Relaxed structures: Sc2Ge2S5

The amount of As in a sheet of Sc2Ge2S5 was varied, by putting it in place of one S atom (next to 6 Ge) in cells of 36 and 9 atoms. In each cell the atoms and the in-plane lattice relaxed.

As substituting for S (next to 6 Ge) in a sheet of Sc2Ge2S5, 20% As, relaxed in PBEsol (GPAW):
9
Lattice="3.6968 0 0 -1.8484 3.2015 0 0 0 25.1462" pbc="T T F"
S 1.848 1.067 6.449
Sc 0 0 7.666
S 0 2.134 9.34
Ge 1.848 1.067 11.021
As 0 0 12.573
Ge 0 2.134 14.125
S 1.848 1.067 15.807
Sc 0 0 17.48
S 0 2.134 18.697
